Trigonal Mg3Zn3TeS2Se3 from first principles

This crystal was derived from HgZnSSe (P3m1; itself made from ZnS by substitution) by replacing 33.3% of the S by Te in an ordered pattern, then replacing Hg by Mg.

Method
Structure relaxed by PBE in our DFT code. Also run on that structure: the hybrid HSE06@PBE (GPAW) and GLLB-SC (GPAW). Relaxed separately: the machine-learned potential PET-OMat-S.

Computing times, on virtual CPUs of a shared Intel Xeon (Granite Rapids) server
Method | k-points | One run
PBE (our DFT code) | 4×4×4 | not given
GLLB-SC (GPAW) | 4×4×4 | 3.6 min on 2 CPUs
HSE06@PBE (GPAW) | 2×3×3 | 4.1 min on 2 CPUs
PET-OMat-S | n/a | under 1 s on 1 CPU
One run is the wall time to compute the 12-atom cell from scratch, at fixed geometry with those k-points, plus any analysis of its bands, orbitals and charges, which differs between methods.

Spin-orbit coupling is left out of the properties listed below, though the crystal holds Te. The formation energy's elemental references include the S8 molecule.

Structure
{"space_group": "P31m (No. 157)", "abc_angstrom": [7.163, 7.163, 6.747], "angles": [90, 90, 120], "sites": [["Te", "1a", 0, 0, 0.3722], ["S", "2b", 0.3333, 0.6667, 0.3654], ["Zn", "1a", 0, 0, 0.981], ["Zn", "2b", 0.3333, 0.6667, 0.0134], ["Se", "3c", 0, 0.3414, 0.8831], ["Mg", "3c", 0, 0.3667, 0.4967]]}

Mg has 2 S at 2.44, 1 Se at 2.61 and 1 Te at 2.76 Å.

Stability
At 0 K, PBE finds no imaginary vibration at the zone centre.

Properties
Property | Method and value
Band gap (eV) | PBE gives 1.63, HSE06@PBE gives 2.55, GLLB-SC gives 2.86
Formation energy (eV/atom) | PBE gives −0.954, PET-OMat-S gives −0.953
Volume per atom (Å³) | PBE gives 24.98, PET-OMat-S gives 25.01
Mean static permittivity | PBE gives 9.2
Bulk modulus (GPa) | PBE gives 51, PET-OMat-S gives 50
Harmonic-mean electron mass (m_e) | PBE gives 0.138, GLLB-SC gives 0.168

In PBE the gap is direct; the valence edge is mainly Se p.